Relaxed structures: In2Ga3AlSb6

Biaxial strain was applied to In2Ga3AlSb6 in the (0001) plane. Positive strain is tensile. Indices refer to the conventional cell of the ordered crystal (P3m1). The atoms and the rest of the lattice relaxed, so that the only stress is the imposed one.

In2Ga3AlSb6 (P3m1), relaxed in rev-vdW-DF2 (VASP):
{"group": "P3m1", "cell": {"a": 4.454, "c": 22.069}, "sites": [["Al", "1a", 0, 0, 0.8332], ["Ga", "1a", 0, 0, 0.1726], ["Ga", "1a", 0, 0, 0.4936], ["Ga", "1b", "1/3", "2/3", 0.3328], ["In", "1b", "1/3", "2/3", 0.005], ["In", "1b", "1/3", "2/3", 0.6651], ["Sb", "1a", 0, 0, 0.2945], ["Sb", "1a", 0, 0, 0.6152], ["Sb", "1a", 0, 0, 0.9549], ["Sb", "1b", "1/3", "2/3", 0.1338], ["Sb", "1b", "1/3", "2/3", 0.4549], ["Sb", "1b", "1/3", "2/3", 0.7941]]}

In2Ga3AlSb6 (P3m1), -0.5% biaxial strain in the (0001) plane, relaxed in r2SCAN (VASP):
{"group": "P3m1", "cell": {"a": 4.405, "c": 21.992}, "sites": [["Al", "1a", 0, 0, 0.8332], ["Ga", "1a", 0, 0, 0.1727], ["Ga", "1a", 0, 0, 0.4946], ["Ga", "1b", "1/3", "2/3", 0.3336], ["In", "1b", "1/3", "2/3", 0.0045], ["In", "1b", "1/3", "2/3", 0.6649], ["Sb", "1a", 0, 0, 0.2941], ["Sb", "1a", 0, 0, 0.6154], ["Sb", "1a", 0, 0, 0.9547], ["Sb", "1b", "1/3", "2/3", 0.1333], ["Sb", "1b", "1/3", "2/3", 0.4551], ["Sb", "1b", "1/3", "2/3", 0.7937]]}

In2Ga3AlSb6 (P3m1), -0.5% biaxial strain in the (0001) plane, relaxed in PBEsol (Quantum ESPRESSO):
{"group": "P3m1", "cell": {"a": 4.386, "c": 21.85}, "sites": [["Al", "1a", 0, 0, 0.8333], ["Ga", "1a", 0, 0, 0.1728], ["Ga", "1a", 0, 0, 0.4935], ["Ga", "1b", "1/3", "2/3", 0.3329], ["In", "1b", "1/3", "2/3", 0.0054], ["In", "1b", "1/3", "2/3", 0.6651], ["Sb", "1a", 0, 0, 0.2944], ["Sb", "1a", 0, 0, 0.6149], ["Sb", "1a", 0, 0, 0.955], ["Sb", "1b", "1/3", "2/3", 0.1339], ["Sb", "1b", "1/3", "2/3", 0.4548], ["Sb", "1b", "1/3", "2/3", 0.7938]]}

In2Ga3AlSb6 (P3m1), +0.5% biaxial strain in the (0001) plane, relaxed in r2SCAN (VASP) (doubtful):
{"group": "P3m1", "cell": {"a": 4.449, "c": 21.893}, "sites": [["Al", "1a", 0, 0, 0.833], ["Ga", "1a", 0, 0, 0.1723], ["Ga", "1a", 0, 0, 0.4939], ["Ga", "1b", "1/3", "2/3", 0.3333], ["In", "1b", "1/3", "2/3", 0.0044], ["In", "1b", "1/3", "2/3", 0.6645], ["Sb", "1a", 0, 0, 0.2945], ["Sb", "1a", 0, 0, 0.6156], ["Sb", "1a", 0, 0, 0.9552], ["Sb", "1b", "1/3", "2/3", 0.1337], ["Sb", "1b", "1/3", "2/3", 0.4555], ["Sb", "1b", "1/3", "2/3", 0.794]]}

In2Ga3AlSb6 (P3m1), +0.5% biaxial strain in the (0001) plane, relaxed in PBEsol (Quantum ESPRESSO):
{"group": "P3m1", "cell": {"a": 4.43, "c": 21.765}, "sites": [["Al", "1a", 0, 0, 0.8329], ["Ga", "1a", 0, 0, 0.1724], ["Ga", "1a", 0, 0, 0.4935], ["Ga", "1b", "1/3", "2/3", 0.3325], ["In", "1b", "1/3", "2/3", 0.0048], ["In", "1b", "1/3", "2/3", 0.6648], ["Sb", "1a", 0, 0, 0.2947], ["Sb", "1a", 0, 0, 0.6156], ["Sb", "1a", 0, 0, 0.9553], ["Sb", "1b", "1/3", "2/3", 0.134], ["Sb", "1b", "1/3", "2/3", 0.4552], ["Sb", "1b", "1/3", "2/3", 0.7942]]}

In2Ga3AlSb6 (P3m1), +1% biaxial strain in the (0001) plane, relaxed in r2SCAN (VASP):
{"group": "P3m1", "cell": {"a": 4.471, "c": 21.846}, "sites": [["Al", "1a", 0, 0, 0.8328], ["Ga", "1a", 0, 0, 0.1722], ["Ga", "1a", 0, 0, 0.4937], ["Ga", "1b", "1/3", "2/3", 0.3331], ["In", "1b", "1/3", "2/3", 0.0041], ["In", "1b", "1/3", "2/3", 0.6643], ["Sb", "1a", 0, 0, 0.2947], ["Sb", "1a", 0, 0, 0.6158], ["Sb", "1a", 0, 0, 0.9554], ["Sb", "1b", "1/3", "2/3", 0.1339], ["Sb", "1b", "1/3", "2/3", 0.4556], ["Sb", "1b", "1/3", "2/3", 0.7942]]}

In2Ga3AlSb6 (P3m1), +1% biaxial strain in the (0001) plane, relaxed in PBEsol (Quantum ESPRESSO):
{"group": "P3m1", "cell": {"a": 4.452, "c": 21.712}, "sites": [["Al", "1a", 0, 0, 0.8328], ["Ga", "1a", 0, 0, 0.1722], ["Ga", "1a", 0, 0, 0.4933], ["Ga", "1b", "1/3", "2/3", 0.3324], ["In", "1b", "1/3", "2/3", 0.0045], ["In", "1b", "1/3", "2/3", 0.6645], ["Sb", "1a", 0, 0, 0.2949], ["Sb", "1a", 0, 0, 0.6158], ["Sb", "1a", 0, 0, 0.9555], ["Sb", "1b", "1/3", "2/3", 0.1341], ["Sb", "1b", "1/3", "2/3", 0.4554], ["Sb", "1b", "1/3", "2/3", 0.7944]]}

In2Ga3AlSb6 (P3m1), +1% biaxial strain in the (0001) plane, relaxed in rev-vdW-DF2 (VASP):
{"group": "P3m1", "cell": {"a": 4.498, "c": 21.975}, "sites": [["Al", "1a", 0, 0, 0.8329], ["Ga", "1a", 0, 0, 0.1722], ["Ga", "1a", 0, 0, 0.4935], ["Ga", "1b", "1/3", "2/3", 0.3325], ["In", "1b", "1/3", "2/3", 0.0044], ["In", "1b", "1/3", "2/3", 0.6647], ["Sb", "1a", 0, 0, 0.2947], ["Sb", "1a", 0, 0, 0.6159], ["Sb", "1a", 0, 0, 0.9553], ["Sb", "1b", "1/3", "2/3", 0.1339], ["Sb", "1b", "1/3", "2/3", 0.4553], ["Sb", "1b", "1/3", "2/3", 0.7945]]}

In2Ga3AlSb6 (P3m1), +1% biaxial strain in the (0001) plane, other dimensions held, relaxed in r2SCAN (VASP) (doubtful):
{"group": "P3m1", "cell": {"a": 4.471, "c": 21.946}, "sites": [["Al", "1a", 0, 0, 0.833], ["Ga", "1a", 0, 0, 0.1722], ["Ga", "1a", 0, 0, 0.4938], ["Ga", "1b", "1/3", "2/3", 0.3333], ["In", "1b", "1/3", "2/3", 0.0042], ["In", "1b", "1/3", "2/3", 0.6644], ["Sb", "1a", 0, 0, 0.2945], ["Sb", "1a", 0, 0, 0.6158], ["Sb", "1a", 0, 0, 0.9553], ["Sb", "1b", "1/3", "2/3", 0.1337], ["Sb", "1b", "1/3", "2/3", 0.4555], ["Sb", "1b", "1/3", "2/3", 0.7941]]}

In2Ga3AlSb6 (P3m1), +1% biaxial strain in the (0001) plane, other dimensions held, relaxed in PBEsol (Quantum ESPRESSO):
{"group": "P3m1", "cell": {"a": 4.452, "c": 21.803}, "sites": [["Al", "1a", 0, 0, 0.8329], ["Ga", "1a", 0, 0, 0.1723], ["Ga", "1a", 0, 0, 0.4934], ["Ga", "1b", "1/3", "2/3", 0.3325], ["In", "1b", "1/3", "2/3", 0.0046], ["In", "1b", "1/3", "2/3", 0.6646], ["Sb", "1a", 0, 0, 0.2948], ["Sb", "1a", 0, 0, 0.6157], ["Sb", "1a", 0, 0, 0.9554], ["Sb", "1b", "1/3", "2/3", 0.134], ["Sb", "1b", "1/3", "2/3", 0.4553], ["Sb", "1b", "1/3", "2/3", 0.7942]]}
